Relaxed structures: LaB2C2

The amount of P in LaB2C2 was varied, by putting it in place of one C atom in cells of 20 and 10 atoms. In each cell the atoms and the lattice relaxed.

P substituting for C in LaB2C2 (P4/mbm), 12.5% P, relaxed in PBEsol (Quantum ESPRESSO):
20
Lattice="5.5055 0.0096 3.94 0.0096 5.5055 3.94 -5.5055 -0.0096 3.94" pbc="T T T"
C 1.853 0.904 1.97
B 0.744 2.013 1.97
La 0.022 0.027 3.956
La 2.731 2.735 3.956
B -1.996 0.744 5.91
C 1.89 0.867 5.91
B 3.506 0.976 5.91
C -0.83 1.768 5.91
B 0.802 1.955 5.91
C 4.615 1.974 5.91
B -0.546 3.304 5.91
C 0.99 3.588 5.91
B 4.705 3.568 5.91
P -1.843 4.601 5.91
C 3.619 4.654 5.91
B 2.013 4.754 5.91
La 0.022 0.027 7.864
La 2.731 2.735 7.864
C 0.793 3.648 9.85
B 1.792 4.757 9.85

P substituting for C in LaB2C2 (P4/mbm), 25% P, relaxed in PBEsol (Quantum ESPRESSO):
10
Lattice="0 0 3.9349 5.6354 0.0004 0 0.0004 5.6354 0" pbc="T T T"
La 0.039 0.057 0
La 2.76 2.779 0
C 1.918 0.9 1.967
B 3.585 0.984 1.967
C 4.782 1.908 1.967
B 0.802 2.016 1.967
B 5.016 3.438 1.967
C 0.91 3.672 1.967
P 3.714 4.74 1.967
B 1.835 4.869 1.967
